Relaxed structures: Sc4As3Se

One point defect at a time was put into Sc4As3Se: As vacancy (site 1 of 2); As vacancy (site 2 of 2); Se vacancy. The perfect cell has 32 atoms. Its lattice was held, and the atoms relaxed.

A neutral As vacancy (site 1 of 2) in Sc4As3Se (Cmmm), 32-atom cell, relaxed in r2SCAN:
{"group": "Immm", "cell": {"a": 7.744, "b": 10.934, "c": 15.464}, "sites": [["As", "2b", 0, 0.5, 0.5], ["As", "4j", 0, 0.5, 0.2486], ["As", "16o", 0.2487, 0.2516, 0.1242], ["Sc", "4g", 0, 0.2488, 0], ["Sc", "4h", 0, 0.2529, 0.5], ["Sc", "8l", 0, 0.2548, 0.2497], ["Sc", "8m", 0.2416, 0.5, 0.3752], ["Sc", "8m", 0.2481, 0.5, 0.1275], ["Se", "2a", 0, 0, 0], ["Se", "2c", 0, 0, 0.5], ["Se", "4i", 0, 0, 0.2505]]}

A neutral As vacancy (site 1 of 2) in Sc4As3Se (Cmmm), 32-atom cell, relaxed in PBEsol:
{"group": "Immm", "cell": {"a": 7.655, "b": 10.808, "c": 15.284}, "sites": [["As", "2b", 0, 0.5, 0.5], ["As", "4j", 0, 0.5, 0.2487], ["As", "16o", 0.2488, 0.2514, 0.1243], ["Sc", "4g", 0, 0.2485, 0], ["Sc", "4h", 0, 0.2523, 0.5], ["Sc", "8l", 0, 0.2543, 0.2496], ["Sc", "8m", 0.2429, 0.5, 0.3752], ["Sc", "8m", 0.2486, 0.5, 0.1272], ["Se", "2a", 0, 0, 0], ["Se", "2c", 0, 0, 0.5], ["Se", "4i", 0, 0, 0.2508]]}

A neutral As vacancy (site 2 of 2) in Sc4As3Se (Cmmm), 32-atom cell, relaxed in r2SCAN:
{"group": "C2/m", "cell": {"a": 13.399, "b": 15.464, "c": 7.744, "beta": 125.31}, "sites": [["As", "2a", 0, 0, 0], ["As", "2b", 0, 0.5, 0], ["As", "2c", 0, 0, 0.5], ["As", "4g", 0, 0.2496, 0], ["As", "4h", 0, 0.2517, 0.5], ["As", "8j", 0.2485, 0.3758, 0.5], ["Sc", "4i", 0.2422, 0, 0.249], ["Sc", "4i", 0.2496, 0.5, 0.2588], ["Sc", "8j", 0.0031, 0.3715, 0.2464], ["Sc", "8j", 0.0032, 0.1249, 0.255], ["Sc", "8j", 0.2482, 0.2505, 0.7402], ["Se", "8j", 0.2484, 0.376, 0.9971]]}

A neutral As vacancy (site 2 of 2) in Sc4As3Se (Cmmm), 32-atom cell, relaxed in PBEsol:
{"group": "C2/m", "cell": {"a": 13.244, "b": 15.284, "c": 7.655, "beta": 125.31}, "sites": [["As", "2a", 0, 0, 0], ["As", "2c", 0, 0, 0.5], ["As", "2d", 0, 0.5, 0.5], ["As", "4g", 0, 0.2515, 0], ["As", "4h", 0, 0.25, 0.5], ["As", "8j", 0.2486, 0.3757, 0.4973], ["Sc", "4i", 0.2431, 0, 0.7372], ["Sc", "4i", 0.2496, 0.5, 0.7419], ["Sc", "8j", 0.0025, 0.372, 0.2582], ["Sc", "8j", 0.0026, 0.1249, 0.251], ["Sc", "8j", 0.2483, 0.2506, 0.2549], ["Se", "8j", 0.2487, 0.3759, 0.9997]]}

A neutral Se vacancy in Sc4As3Se (Cmmm), 32-atom cell, relaxed in r2SCAN:
{"group": "Immm", "cell": {"a": 7.744, "b": 10.934, "c": 15.464}, "sites": [["As", "2b", 0, 0.5, 0.5], ["As", "2d", 0, 0.5, 0], ["As", "4j", 0, 0.5, 0.2492], ["As", "16o", 0.2489, 0.2489, 0.3755], ["Sc", "4g", 0, 0.2543, 0], ["Sc", "4h", 0, 0.2547, 0.5], ["Sc", "8l", 0, 0.2522, 0.2505], ["Sc", "8m", 0.2415, 0.5, 0.1259], ["Sc", "8m", 0.2432, 0.5, 0.3751], ["Se", "2a", 0, 0, 0], ["Se", "4i", 0, 0, 0.2509]]}

A neutral Se vacancy in Sc4As3Se (Cmmm), 32-atom cell, relaxed in PBEsol:
{"group": "Immm", "cell": {"a": 7.655, "b": 10.808, "c": 15.284}, "sites": [["As", "2b", 0, 0.5, 0.5], ["As", "2d", 0, 0.5, 0], ["As", "4j", 0, 0.5, 0.2489], ["As", "16o", 0.2491, 0.249, 0.3755], ["Sc", "4g", 0, 0.2536, 0], ["Sc", "4h", 0, 0.2544, 0.5], ["Sc", "8l", 0, 0.2515, 0.2506], ["Sc", "8m", 0.2426, 0.5, 0.1258], ["Sc", "8m", 0.2446, 0.5, 0.375], ["Se", "2a", 0, 0, 0], ["Se", "4i", 0, 0, 0.2509]]}
